Trigonal Sn3Si5C4Ge4 from first principles

The starting structure is that of SiC (P6_3mc), with 3/8 of the Si replaced by Sn and 1/2 of the C replaced by Ge in one ordered arrangement.

VASP relaxed the cell in r2SCAN, with PBE PAW potentials (C, Si, Ge_d, Sn_d), a 520 eV cutoff, Gaussian smearing of 0.1 eV. A copy was also relaxed with PBEsol (GPAW) and the machine-learned potential PET-OMAD-S.

Computing times, on virtual CPUs of a shared Intel Xeon server
Method | k-points | One run
r2SCAN (VASP) | 10×10×1 | not given
r2SCAN (GPAW) | 10×10×1 | 11 min on 6 CPUs
PBEsol (GPAW) | 10×10×1 | 1.8 min on 4 CPUs
MS2 (GPAW) | 10×10×1 | 10 min on 6 CPUs
PET-OMAD-S | n/a | under 1 s on 1 CPU
One run is the wall time to compute the 16-atom cell from scratch, at fixed geometry with those k-points, plus any analysis of its bands, orbitals and charges, which differs between methods.

The formation energy's elemental references include diamond-cubic C. The density of states is a broadened average over interpolated bands, and can be 20% or more from the value at the Fermi level itself.

The crystal is trigonal, P3m1 (No. 156), with a = 3.656 Å, c = 24.519 Å. Its sites are C 1a (0, 0, 0.6138), 1a (0, 0, 0.1364), 1b (1/3, 2/3, 0.2358), 1b (1/3, 2/3, 0.4956); Si 1c (2/3, 1/3, 0.7881), 1b (1/3, 2/3, 0.9230), 1a (0, 0, 0.0583), 1c (2/3, 1/3, 0.2557), 1b (1/3, 2/3, 0.1589); Ge 1c (2/3, 1/3, 0.8855), 1b (1/3, 2/3, 0.7509), 1b (1/3, 2/3, 0.0194), 1c (2/3, 1/3, 0.3524); Sn 1a (0, 0, 0.5244), 1b (1/3, 2/3, 0.6435), 1b (1/3, 2/3, 0.4065).

Property | r2SCAN | PBEsol | PET-OMAD-S
Formation energy (eV/atom) | 0.487 | 0.497 | 0.458
Volume per atom (Å³) | 17.74 | 17.58 | 17.45
Bulk modulus (GPa) | n/a | n/a | 97
Density of states within 0.4 eV of E_F (states/eV per atom) | 0.13 | 0.20 | n/a

It has no band gap in r2SCAN.

At 0 K, PET-OMAD-S finds a vibration that is very soft or unstable. In r2SCAN it is unstable against its elements.